Relaxed structures: Rb2AgTaS4

Films of Rb2AgTaS4 with (010) faces were cut to different thicknesses. Each has the bulk's composition, and bare surfaces. The in-plane lattice was held at the bulk's, and all atoms relaxed.

Rb2AgTaS4 (Fddd), relaxed in HSE06:
{"group": "Fddd", "origin": 2, "cell": {"a": 6.004, "b": 13.898, "c": 23.924}, "sites": [["Ag", "8b", 0.125, 0.125, 0.625], ["Rb", "16g", 0.125, 0.125, 0.3044], ["S", "32h", 0.0868, 0.2772, 0.4304], ["Ta", "8a", 0.125, 0.125, 0.125]]}

Rb2AgTaS4 (Fddd), relaxed in PBEsol:
{"group": "Fddd", "origin": 2, "cell": {"a": 5.857, "b": 13.513, "c": 23.391}, "sites": [["Ag", "8b", 0.125, 0.125, 0.625], ["Rb", "16g", 0.125, 0.125, 0.305], ["S", "32h", 0.0932, 0.2746, 0.4317], ["Ta", "8a", 0.125, 0.125, 0.125]]}

The (010) surface of Rb2AgTaS4 (Fddd), 6.8 Å film, relaxed in HSE06:
16
Lattice="6.0003 0 0 -3 11.9502 0 0 0 19.0927" pbc="T T F"
S 1.772 1.394 6.91
S 1.23 10.556 6.91
Ag 0 0 8.027
Rb 3.322 4.013 8.025
Rb -0.32 7.937 8.025
Ta 3.001 0 8.207
S 0.197 4.715 9.477
S 2.804 7.236 9.477
S 4.304 1.261 9.616
S -1.303 10.69 9.616
Ta 1.501 5.975 10.886
Rb 1.18 1.962 11.068
Ag -1.5 5.975 11.065
Rb 1.822 9.988 11.068
S 2.73 4.581 12.183
S 0.271 7.369 12.183

The (010) surface of Rb2AgTaS4 (Fddd), 6.8 Å film, relaxed in PBEsol:
16
Lattice="5.8568 0 0 -2.9283 11.6956 0 0 0 19.0927" pbc="T T F"
S 1.672 1.368 6.925
S 1.257 10.328 6.925
Rb 3.214 3.946 8.006
Rb -0.285 7.75 8.006
Ag 0 0 8.138
Ta 2.929 0 8.228
S 0.179 4.564 9.456
S 2.75 7.131 9.456
S 4.215 1.284 9.637
S -1.285 10.412 9.637
Ta 1.465 5.848 10.864
Ag -1.464 5.848 10.955
Rb 1.179 1.902 11.087
Rb 1.75 9.793 11.087
S 2.721 4.48 12.168
S 0.208 7.216 12.168

The (010) surface of Rb2AgTaS4 (Fddd), 6.8 Å film, relaxed in r2SCAN:
16
Lattice="5.9626 0 0 -2.9812 11.8436 0 0 0 19.0927" pbc="T T F"
S 1.736 1.385 6.912
S 1.246 10.459 6.912
Rb 3.294 4.001 8.002
Rb -0.312 7.843 8.002
Ag 0 0 8.077
Ta 2.982 0 8.212
S 0.199 4.646 9.467
S 2.783 7.197 9.467
S 4.273 1.276 9.626
S -1.291 10.568 9.626
Ta 1.491 5.922 10.881
Ag -1.49 5.922 11.016
Rb 1.179 1.921 11.091
Rb 1.803 9.923 11.091
S 2.737 4.537 12.181
S 0.246 7.307 12.181

The (010) surface of Rb2AgTaS4 (Fddd), 10.1 Å film, relaxed in HSE06:
24
Lattice="6.0003 0 0 -3 11.9502 0 0 0 22.4712" pbc="T T F"
S 1.786 1.431 6.575
S 1.213 10.521 6.573
Ag -0.001 0 7.679
Ta 3 0 7.853
Rb 3.227 3.978 8.02
Rb -0.226 7.972 8.019
S 4.328 1.255 9.248
S -1.329 10.694 9.247
S 0.231 4.665 9.86
S 2.77 7.284 9.86
Rb 1.501 1.56 11.236
Ag -1.499 5.975 11.236
Ta 1.501 5.975 11.236
Rb 1.501 10.39 11.236
S 2.771 4.665 12.611
S 0.231 7.284 12.611
S 4.673 1.255 13.223
S -1.67 10.694 13.224
Rb -0.226 3.978 14.451
Rb 3.227 7.972 14.452
Ta 0.002 0 14.618
Ag 3.002 0 14.792
S 1.215 1.431 15.896
S 1.788 10.521 15.898

The (010) surface of Rb2AgTaS4 (Fddd), 10.1 Å film, relaxed in PBEsol:
24
Lattice="5.8568 0 0 -2.9283 11.6956 0 0 0 22.4712" pbc="T T F"
S 1.691 1.411 6.661
S 1.237 10.285 6.66
Ag 0 0 7.839
Ta 2.928 0 7.944
Rb 3.135 3.927 8.072
Rb -0.205 7.768 8.072
S 4.247 1.273 9.337
S -1.319 10.423 9.337
S 0.191 4.536 9.861
S 2.738 7.159 9.861
Rb 1.465 1.543 11.236
Ag -1.464 5.848 11.236
Ta 1.465 5.848 11.236
Rb 1.465 10.153 11.236
S 2.738 4.536 12.61
S 0.191 7.159 12.61
S 4.539 1.273 13.134
S -1.608 10.423 13.134
Rb -0.205 3.927 14.399
Rb 3.135 7.768 14.399
Ta 0.001 0 14.527
Ag 2.93 0 14.632
S 1.238 1.411 15.81
S 1.693 10.285 15.811

The (010) surface of Rb2AgTaS4 (Fddd), 10.1 Å film, relaxed in r2SCAN:
24
Lattice="5.9626 0 0 -2.9812 11.8436 0 0 0 22.4712" pbc="T T F"
S 1.759 1.43 6.613
S 1.223 10.414 6.613
Ag 0 0 7.74
Ta 2.981 0 7.894
Rb 3.219 3.982 8.035
Rb -0.236 7.862 8.035
S 4.31 1.263 9.29
S -1.328 10.58 9.289
S 0.22 4.608 9.857
S 2.762 7.235 9.857
Rb 1.491 1.563 11.236
Ag -1.49 5.922 11.236
Ta 1.491 5.922 11.236
Rb 1.491 10.281 11.236
S 2.762 4.608 12.614
S 0.22 7.235 12.614
S 4.635 1.263 13.182
S -1.652 10.58 13.182
Rb -0.237 3.982 14.436
Rb 3.219 7.862 14.436
Ta 0.001 0 14.578
Ag 2.982 0 14.731
S 1.224 1.43 15.858
S 1.76 10.414 15.859

The (010) surface of Rb2AgTaS4 (Fddd), 13.5 Å film, relaxed in HSE06:
32
Lattice="6.0003 0 0 -3 11.9502 0 0 0 25.8495" pbc="T T F"
S 1.777 1.405 6.67
S 1.224 10.544 6.671
Ag 0 -0.001 7.8
Rb 3.284 3.986 7.933
Rb -0.283 7.963 7.934
Ta 3 -0.001 7.963
S 4.314 1.264 9.363
S -1.314 10.685 9.363
S 0.208 4.687 9.562
S 2.794 7.262 9.562
Ta 1.501 5.975 10.938
Ag -1.499 5.975 11.038
Rb 1.315 1.67 11.163
Rb 1.686 10.28 11.163
S 2.744 4.621 12.287
S 0.258 7.328 12.287
S 4.758 1.354 13.563
S -1.757 10.598 13.563
Rb 0.187 4.305 14.687
Rb 2.816 7.646 14.686
Ag 3.001 0 14.811
Ta 0 0.001 14.912
S 1.294 1.288 16.287
S 1.707 10.663 16.287
S 3.187 4.711 16.486
S -0.185 7.24 16.486
Rb 4.217 1.989 17.916
Ta -1.499 5.976 17.886
Rb -1.216 9.962 17.915
Ag 1.501 5.976 18.05
S -0.275 4.57 19.179
S 3.278 7.382 19.179

The (010) surface of Rb2AgTaS4 (Fddd), 13.5 Å film, relaxed in PBEsol:
32
Lattice="5.8568 0 0 -2.9283 11.6956 0 0 0 25.8495" pbc="T T F"
S 1.679 1.382 6.798
S 1.25 10.313 6.798
Ag 0 -0.001 8.011
Rb 3.186 3.923 8.025
Rb -0.256 7.771 8.025
Ta 2.929 -0.001 8.096
S 4.231 1.284 9.495
S -1.302 10.41 9.494
S 0.184 4.54 9.633
S 2.746 7.155 9.633
Ta 1.465 5.847 11.006
Ag -1.463 5.848 11.053
Rb 1.324 1.618 11.256
Rb 1.605 10.077 11.256
S 2.731 4.511 12.357
S 0.199 7.183 12.357
S 4.591 1.337 13.493
S -1.662 10.36 13.492
Rb 0.142 4.23 14.593
Rb 2.789 7.467 14.593
Ta 0.001 0.001 14.844
Ag 2.929 0 14.796
S 1.282 1.308 16.216
S 1.648 10.389 16.216
S 3.091 4.564 16.355
S -0.161 7.133 16.355
Rb 4.136 1.924 17.825
Ta -1.463 5.848 17.754
Ag 1.465 5.848 17.839
Rb -1.207 9.773 17.825
S -0.213 4.466 19.052
S 3.144 7.231 19.052

The (010) surface of Rb2AgTaS4 (Fddd), 13.5 Å film, relaxed in r2SCAN:
32
Lattice="5.9626 0 0 -2.9812 11.8436 0 0 0 25.8495" pbc="T T F"
S 1.744 1.4 6.732
S 1.238 10.443 6.732
Ag 0 -0.001 7.9
Ta 2.982 -0.001 8.027
Rb 3.266 3.98 7.967
Rb -0.284 7.862 7.968
S 4.29 1.277 9.43
S -1.308 10.566 9.43
S 0.208 4.617 9.6
S 2.774 7.226 9.601
Ag -1.49 5.921 11.048
Ta 1.491 5.921 10.978
Rb 1.334 1.642 11.219
Rb 1.648 10.201 11.219
S 2.75 4.577 12.331
S 0.232 7.266 12.331
S 4.704 1.345 13.519
S -1.721 10.5 13.519
Rb 0.158 4.28 14.631
Rb 2.825 7.564 14.63
Ag 2.982 0.001 14.802
Ta 0.001 0.001 14.871
S 1.283 1.305 16.249
S 1.699 10.54 16.249
S 3.164 4.645 16.419
S -0.181 7.2 16.419
Ta -1.49 5.922 17.822
Rb 4.188 1.942 17.882
Ag 1.492 5.922 17.949
Rb -1.206 9.903 17.882
S -0.252 4.522 19.117
S 3.235 7.323 19.117

The (010) surface of Rb2AgTaS4 (Fddd), 16.9 Å film, relaxed in HSE06:
40
Lattice="6.0003 0 0 -3 11.9502 0 0 0 29.2279" pbc="T T F"
S 1.785 1.422 6.539
S 1.217 10.529 6.539
Ag 0.001 0 7.647
Ta 3.001 0 7.823
Rb 3.264 3.989 7.908
Rb -0.262 7.961 7.908
S 4.325 1.258 9.219
S -1.323 10.693 9.219
S 0.214 4.683 9.636
S 2.787 7.267 9.636
Ta 1.501 5.975 11.015
Rb 1.393 1.633 11.085
Ag -1.499 5.975 11.08
Rb 1.609 10.317 11.085
S 2.752 4.639 12.377
S 0.25 7.311 12.377
S 4.728 1.334 13.267
S -1.727 10.616 13.267
Ta 0.001 0 14.614
Ag 3.001 0 14.614
Rb 0.001 4.243 14.614
Rb 3.001 7.707 14.614
S 1.273 1.334 15.961
S 1.728 10.616 15.961
S 3.25 4.639 16.851
S -0.248 7.311 16.851
Rb 4.609 1.633 18.143
Ag 1.501 5.975 18.148
Rb -1.607 10.318 18.143
Ta -1.499 5.975 18.213
S -0.213 4.683 19.592
S 3.215 7.267 19.592
S 1.677 1.258 20.008
S 1.325 10.693 20.008
Rb 2.738 3.989 21.32
Rb 0.264 7.961 21.32
Ta 3.001 0 21.405
Ag 0.001 0 21.581
S 4.217 1.422 22.689
S -1.216 10.529 22.689

The (010) surface of Rb2AgTaS4 (Fddd), 16.9 Å film, relaxed in PBEsol:
40
Lattice="5.8568 0 0 -2.9283 11.6956 0 0 0 29.2279" pbc="T T F"
S 1.688 1.401 6.72
S 1.241 10.295 6.72
Ag 0.001 0 7.908
Ta 2.929 0 8.009
Rb 3.165 3.933 8.052
Rb -0.235 7.763 8.052
S 4.242 1.277 9.405
S -1.312 10.419 9.405
S 0.184 4.544 9.746
S 2.746 7.151 9.746
Ta 1.465 5.848 11.124
Rb 1.386 1.598 11.211
Ag -1.464 5.848 11.16
Rb 1.543 10.097 11.211
S 2.731 4.521 12.487
S 0.198 7.175 12.487
S 4.577 1.336 13.269
S -1.648 10.36 13.269
Ta 0.001 0 14.614
Ag 2.929 0 14.614
Rb 0.001 4.187 14.614
Rb 2.929 7.508 14.614
S 1.281 1.336 15.958
S 1.649 10.36 15.959
S 3.127 4.521 16.741
S -0.197 7.175 16.741
Rb 4.472 1.598 18.017
Rb -1.542 10.097 18.017
Ta -1.463 5.848 18.104
Ag 1.465 5.848 18.068
S -0.182 4.544 19.482
S 3.113 7.151 19.481
S 1.616 1.277 19.823
S 1.314 10.419 19.823
Ta 2.929 0 21.219
Rb 2.694 3.933 21.175
Rb 0.237 7.763 21.176
Ag 0.001 0 21.32
S 4.17 1.401 22.507
S -1.24 10.295 22.507

The (010) surface of Rb2AgTaS4 (Fddd), 16.9 Å film, relaxed in r2SCAN:
40
Lattice="5.9626 0 0 -2.9812 11.8436 0 0 0 29.2279" pbc="T T F"
S 1.754 1.419 6.624
S 1.228 10.424 6.624
Ag 0.001 0 7.762
Ta 2.982 0 7.909
Rb 3.245 3.989 7.971
Rb -0.263 7.855 7.971
S 4.303 1.268 9.308
S -1.32 10.576 9.308
S 0.21 4.619 9.695
S 2.772 7.224 9.695
Ag -1.49 5.922 11.126
Ta 1.491 5.922 11.077
Rb 1.406 1.618 11.153
Rb 1.577 10.226 11.153
S 2.752 4.589 12.443
S 0.23 7.255 12.443
S 4.686 1.339 13.267
S -1.703 10.505 13.267
Ta 0.001 0 14.614
Ag 2.982 0 14.614
Rb 0.001 4.241 14.614
Rb 2.982 7.603 14.614
S 1.278 1.339 15.961
S 1.704 10.505 15.961
S 3.212 4.589 16.785
S -0.228 7.255 16.785
Rb 4.558 1.618 18.075
Ag 1.492 5.922 18.102
Rb -1.575 10.226 18.075
Ta -1.49 5.922 18.151
S -0.208 4.619 19.533
S 3.192 7.224 19.533
S 1.661 1.268 19.92
S 1.322 10.576 19.92
Ta 2.982 0 21.319
Rb 2.719 3.989 21.257
Rb 0.264 7.855 21.257
Ag 0.001 0 21.466
S 4.21 1.419 22.604
S -1.227 10.424 22.604
